Relaxed structures: MoTe2

One point defect at a time was put into MoTe2: Mo vacancy; Te vacancy; Te interstitial. The perfect cell has 24 atoms. Its lattice was held, and the atoms relaxed.

A neutral Te interstitial in MoTe2 (P63/mmc), 24-atom cell, relaxed in rev-vdW-DF2 (VASP):
{"group": "P-3m1", "cell": {"a": 7.068, "c": 14.065}, "sites": [["Mo", "2d", "1/3", "2/3", 0.7796], ["Mo", "6i", 0.1685, 0.3371, 0.2291], ["Te", "1b", 0, 0, 0.5], ["Te", "2d", "1/3", "2/3", 0.1012], ["Te", "2d", "1/3", "2/3", 0.3618], ["Te", "6i", 0.1644, 0.3287, 0.8993], ["Te", "6i", 0.1722, 0.3444, 0.6484]]}
